Relaxed structures: CaScPt2Al

In CaScPt2Al, every Sc atom was replaced by Mg, Zr or Hf. Each began in the structure of CaScPt2Al, and the atoms and the lattice relaxed within its symmetry.

CaScPt2Al (I-4m2), relaxed in mBEEF (VASP):
{"group": "I-4m2", "cell": {"a": 4.198, "c": 11.555}, "sites": [["Al", "2d", 0, 0.5, 0.75], ["Ca", "2a", 0, 0, 0], ["Pt", "4e", 0, 0, 0.3864], ["Sc", "2c", 0, 0.5, 0.25]]}

CaMgPt2Al (I-4m2), relaxed in mBEEF (VASP):
{"group": "I-4m2", "cell": {"a": 4.13, "c": 11.35}, "sites": [["Al", "2d", 0, 0.5, 0.75], ["Ca", "2a", 0, 0, 0], ["Mg", "2c", 0, 0.5, 0.25], ["Pt", "4e", 0, 0, 0.3847]]}

CaZrPt2Al (I-4m2), relaxed in PBEsol (our DFT code):
{"group": "I-4m2", "cell": {"a": 4.198, "c": 11.594}, "sites": [["Al", "2d", 0, 0.5, 0.75], ["Ca", "2a", 0, 0, 0], ["Pt", "4e", 0, 0, 0.3871], ["Zr", "2c", 0, 0.5, 0.25]]}

CaZrPt2Al (I-4m2), relaxed in mBEEF (VASP):
{"group": "I-4m2", "cell": {"a": 4.225, "c": 11.526}, "sites": [["Al", "2d", 0, 0.5, 0.75], ["Ca", "2a", 0, 0, 0], ["Pt", "4e", 0, 0, 0.3866], ["Zr", "2c", 0, 0.5, 0.25]]}

CaHfPt2Al (I-4m2), relaxed in PBEsol (our DFT code) (doubtful: two programs disagree under PBEsol):
{"group": "I-4m2", "cell": {"a": 4.188, "c": 11.565}, "sites": [["Al", "2d", 0, 0.5, 0.75], ["Ca", "2a", 0, 0, 0], ["Hf", "2c", 0, 0.5, 0.25], ["Pt", "4e", 0, 0, 0.3857]]}

CaHfPt2Al (I-4m2), relaxed in mBEEF (VASP):
{"group": "I-4m2", "cell": {"a": 4.202, "c": 11.471}, "sites": [["Al", "2d", 0, 0.5, 0.75], ["Ca", "2a", 0, 0, 0], ["Hf", "2c", 0, 0.5, 0.25], ["Pt", "4e", 0, 0, 0.3843]]}
